Relaxed structures: Sr2Ag4Zn3In

One point defect at a time was put into Sr2Ag4Zn3In: Zn vacancy (4-fold site); Zn-on-Ag antisite (site 2 of 3). The perfect cell has 30 atoms. Its lattice was held, and the atoms relaxed.

Sr2Ag4Zn3In (P-4m2), relaxed in r2SCAN:
{"group": "P-4m2", "cell": {"a": 4.437, "c": 11.431}, "sites": [["Ag", "1a", 0, 0, 0], ["Ag", "1b", 0.5, 0.5, 0], ["Ag", "2g", 0, 0.5, 0.3532], ["In", "1d", 0, 0, 0.5], ["Sr", "2g", 0, 0.5, 0.7564], ["Zn", "1c", 0.5, 0.5, 0.5], ["Zn", "2g", 0, 0.5, 0.1258]]}

Sr2Ag4Zn3In (started in P-4m2), relaxed in PBEsol (doubtful: it relaxed to a cell whose proportions differ from the given one's by over 8%):
{"group": "C222", "cell": {"a": 6.189, "b": 6.189, "c": 11.389}, "sites": [["Ag", "2a", 0, 0, 0], ["Ag", "2b", 0, 0.5, 0], ["Ag", "4k", 0.25, 0.25, 0.6473], ["In", "2d", 0, 0, 0.5], ["Sr", "4k", 0.25, 0.25, 0.243], ["Zn", "2c", 0, 0.5, 0.5], ["Zn", "4k", 0.25, 0.25, 0.8729]]}

A neutral Zn vacancy (4-fold site) in Sr2Ag4Zn3In (P-4m2), 30-atom cell, relaxed in r2SCAN:
{"group": "C222", "cell": {"a": 6.275, "b": 18.826, "c": 11.431}, "sites": [["Ag", "2a", 0, 0, 0], ["Ag", "2b", 0, 0.5, 0], ["Ag", "4g", 0, 0.1617, 0], ["Ag", "4g", 0, 0.3389, 0], ["Ag", "4k", 0.25, 0.25, 0.6569], ["Ag", "8l", 0.2405, 0.4112, 0.3564], ["In", "2c", 0, 0.5, 0.5], ["In", "4h", 0, 0.1721, 0.5], ["Sr", "4k", 0.25, 0.25, 0.2341], ["Sr", "8l", 0.2477, 0.083, 0.7521], ["Zn", "4h", 0, 0.329, 0.5], ["Zn", "4k", 0.25, 0.25, 0.8841], ["Zn", "8l", 0.2497, 0.0805, 0.1299]]}

A neutral Zn vacancy (4-fold site) in Sr2Ag4Zn3In (P-4m2), 30-atom cell, relaxed in PBEsol (doubtful: it relaxed to a cell whose proportions differ from the given one's by over 8%):
{"group": "C222", "cell": {"a": 6.189, "b": 18.568, "c": 11.389}, "sites": [["Ag", "2a", 0, 0, 0], ["Ag", "2b", 0, 0.5, 0], ["Ag", "4g", 0, 0.1631, 0], ["Ag", "4g", 0, 0.3372, 0], ["Ag", "4k", 0.25, 0.25, 0.6544], ["Ag", "8l", 0.2398, 0.4118, 0.3546], ["In", "2c", 0, 0.5, 0.5], ["In", "4h", 0, 0.1699, 0.5], ["Sr", "4k", 0.25, 0.25, 0.2357], ["Sr", "8l", 0.2475, 0.0829, 0.7543], ["Zn", "4h", 0, 0.3293, 0.5], ["Zn", "4k", 0.25, 0.25, 0.8799], ["Zn", "8l", 0.25, 0.0812, 0.1298]]}

A neutral Zn-on-Ag antisite (site 2 of 3) in Sr2Ag4Zn3In (P-4m2), 30-atom cell, relaxed in r2SCAN:
{"group": "C222", "cell": {"a": 6.275, "b": 18.826, "c": 11.431}, "sites": [["Ag", "2b", 0, 0.5, 0], ["Ag", "4g", 0, 0.166, 0], ["Ag", "4g", 0, 0.3366, 0], ["Ag", "4k", 0.25, 0.25, 0.6499], ["Ag", "8l", 0.25, 0.4159, 0.3538], ["In", "2c", 0, 0.5, 0.5], ["In", "4h", 0, 0.1682, 0.5], ["Sr", "4k", 0.25, 0.25, 0.2403], ["Sr", "8l", 0.249, 0.4168, 0.7563], ["Zn", "2a", 0, 0, 0], ["Zn", "2d", 0, 0, 0.5], ["Zn", "4h", 0, 0.3323, 0.5], ["Zn", "4k", 0.25, 0.25, 0.8777], ["Zn", "8l", 0.2412, 0.0799, 0.125]]}

A neutral Zn-on-Ag antisite (site 2 of 3) in Sr2Ag4Zn3In (P-4m2), 30-atom cell, relaxed in PBEsol (doubtful: it relaxed to a cell whose proportions differ from the given one's by over 8%):
{"group": "C222", "cell": {"a": 6.189, "b": 18.568, "c": 11.389}, "sites": [["Ag", "2b", 0, 0.5, 0], ["Ag", "4g", 0, 0.1665, 0], ["Ag", "4g", 0, 0.3362, 0], ["Ag", "4k", 0.25, 0.25, 0.6494], ["Ag", "8l", 0.2497, 0.0838, 0.353], ["In", "2c", 0, 0.5, 0.5], ["In", "4h", 0, 0.1677, 0.5], ["Sr", "4k", 0.25, 0.25, 0.2406], ["Sr", "8l", 0.2485, 0.4167, 0.757], ["Zn", "2a", 0, 0, 0], ["Zn", "2d", 0, 0, 0.5], ["Zn", "4h", 0, 0.3327, 0.5], ["Zn", "4k", 0.25, 0.25, 0.8753], ["Zn", "8l", 0.2419, 0.0805, 0.1262]]}
